Relaxed structures: MgZnTh2N4

In MgZnTh2N4, every Zn atom was replaced by Ni or Hg. Each began in the structure of MgZnTh2N4, and the atoms and the lattice relaxed within its symmetry.

MgZnTh2N4 (Pmm2), relaxed in r2SCAN:
{"group": "Pmm2", "cell": {"a": 3.689, "b": 4.23, "c": 8.06}, "sites": [["Mg", "1d", 0.5, 0.5, 0.9586], ["N", "1b", 0, 0.5, 0.1091], ["N", "1b", 0, 0.5, 0.5406], ["N", "1c", 0.5, 0, 0.4629], ["N", "1c", 0.5, 0, 0.8879], ["Th", "1a", 0, 0, 0.6499], ["Th", "1d", 0.5, 0.5, 0.3521], ["Zn", "1a", 0, 0, 0.0389]]}

MgNiTh2N4 (Pmm2), relaxed in PBEsol:
{"group": "Pmm2", "cell": {"a": 3.714, "b": 4.17, "c": 7.555}, "sites": [["Mg", "1d", 0.5, 0.5, 0.9458], ["N", "1b", 0, 0.5, 0.0896], ["N", "1b", 0, 0.5, 0.5388], ["N", "1c", 0.5, 0, 0.4703], ["N", "1c", 0.5, 0, 0.9243], ["Ni", "1a", 0, 0, 0.0309], ["Th", "1a", 0, 0, 0.6583], ["Th", "1d", 0.5, 0.5, 0.3421]]}

MgNiTh2N4 (Pmm2), relaxed in HSE06:
{"group": "Pmm2", "cell": {"a": 3.757, "b": 4.16, "c": 7.627}, "sites": [["Mg", "1d", 0.5, 0.5, 0.9517], ["N", "1b", 0, 0.5, 0.0871], ["N", "1b", 0, 0.5, 0.5377], ["N", "1c", 0.5, 0, 0.4714], ["N", "1c", 0.5, 0, 0.9201], ["Ni", "1a", 0, 0, 0.0282], ["Th", "1a", 0, 0, 0.6577], ["Th", "1d", 0.5, 0.5, 0.346]]}

MgHgTh2N4 (Pmm2), unstable to distortion according to a learned potential, relaxed in PBEsol:
{"group": "Pmm2", "cell": {"a": 3.739, "b": 4.386, "c": 7.738}, "sites": [["Hg", "1a", 0, 0, 0.0905], ["Mg", "1d", 0.5, 0.5, 0.9353], ["N", "1b", 0, 0.5, 0.0998], ["N", "1b", 0, 0.5, 0.5436], ["N", "1c", 0.5, 0, 0.4576], ["N", "1c", 0.5, 0, 0.864], ["Th", "1a", 0, 0, 0.6526], ["Th", "1d", 0.5, 0.5, 0.3565]]}

MgHgTh2N4 (Pmm2), unstable to distortion according to a learned potential, relaxed in HSE06:
{"group": "Pmm2", "cell": {"a": 3.751, "b": 4.363, "c": 7.962}, "sites": [["Hg", "1a", 0, 0, 0.0754], ["Mg", "1d", 0.5, 0.5, 0.944], ["N", "1b", 0, 0.5, 0.109], ["N", "1b", 0, 0.5, 0.5419], ["N", "1c", 0.5, 0, 0.4585], ["N", "1c", 0.5, 0, 0.8629], ["Th", "1a", 0, 0, 0.6483], ["Th", "1d", 0.5, 0.5, 0.36]]}
